Relaxed structures: MgH2

The crystal structure of MgH2 was changed from rutile to Pa-3, fluorite, Pbcn or Pnma. The composition was held, and the atoms and the lattice relaxed within each structure's symmetry.

MgH2 (P42/mnm), relaxed in WC (SIESTA):
{"group": "P4_2/mnm", "cell": {"a": 4.462, "c": 3.045}, "sites": [["H", "4f", 0.1945, 0.8055, 0.5], ["Mg", "2a", 0, 0, 0]]}

MgH2 (Pa-3), relaxed in r2SCAN (VASP):
{"group": "Pa-3", "cell": {"a": 4.774}, "sites": [["H", "8c", 0.1555, 0.6555, 0.8445], ["Mg", "4a", 0, 0, 0]]}

MgH2 (Pa-3), relaxed in PBE (ABINIT):
{"group": "Pa-3", "cell": {"a": 4.816}, "sites": [["H", "8c", 0.1532, 0.6532, 0.8468], ["Mg", "4a", 0, 0, 0]]}

MgH2 (Pa-3), relaxed in WC (SIESTA):
{"group": "Pa-3", "cell": {"a": 4.789}, "sites": [["H", "8c", 0.1489, 0.6489, 0.8511], ["Mg", "4a", 0, 0, 0]]}

MgH2 (Fm-3m), unstable to distortion according to a learned potential, relaxed in PBE (ABINIT):
{"group": "Fm-3m", "cell": {"a": 4.76}, "sites": [["H", "8c", 0.25, 0.25, 0.25], ["Mg", "4a", 0, 0, 0]]}

MgH2 (Fm-3m), unstable to distortion according to a learned potential, relaxed in WC (SIESTA):
{"group": "Fm-3m", "cell": {"a": 4.73}, "sites": [["H", "8c", 0.25, 0.25, 0.25], ["Mg", "4a", 0, 0, 0]]}

MgH2 (Pbcn), relaxed in PBE (ABINIT):
{"group": "Pbcn", "cell": {"a": 4.51, "b": 5.443, "c": 4.927}, "sites": [["H", "8d", 0.2281, 0.3905, 0.0804], ["Mg", "4c", 0, 0.3325, 0.75]]}

MgH2 (Pbcn), relaxed in WC (SIESTA):
{"group": "Pbcn", "cell": {"a": 4.477, "b": 5.403, "c": 4.911}, "sites": [["H", "8d", 0.231, 0.397, 0.077], ["Mg", "4c", 0, 0.3266, 0.75]]}

MgH2 (Pnma), relaxed in PBE (ABINIT):
{"group": "Pnma", "cell": {"a": 5.3, "b": 3.127, "c": 6.03}, "sites": [["H", "4c", 0.0197, 0.75, 0.3349], ["H", "4c", 0.1385, 0.75, 0.9239], ["Mg", "4c", 0.2492, 0.25, 0.1015]]}

MgH2 (Pnma), relaxed in WC (SIESTA):
{"group": "Pnma", "cell": {"a": 5.31, "b": 3.105, "c": 5.97}, "sites": [["H", "4c", 0.0232, 0.75, 0.3316], ["H", "4c", 0.1385, 0.75, 0.926], ["Mg", "4c", 0.2471, 0.25, 0.105]]}
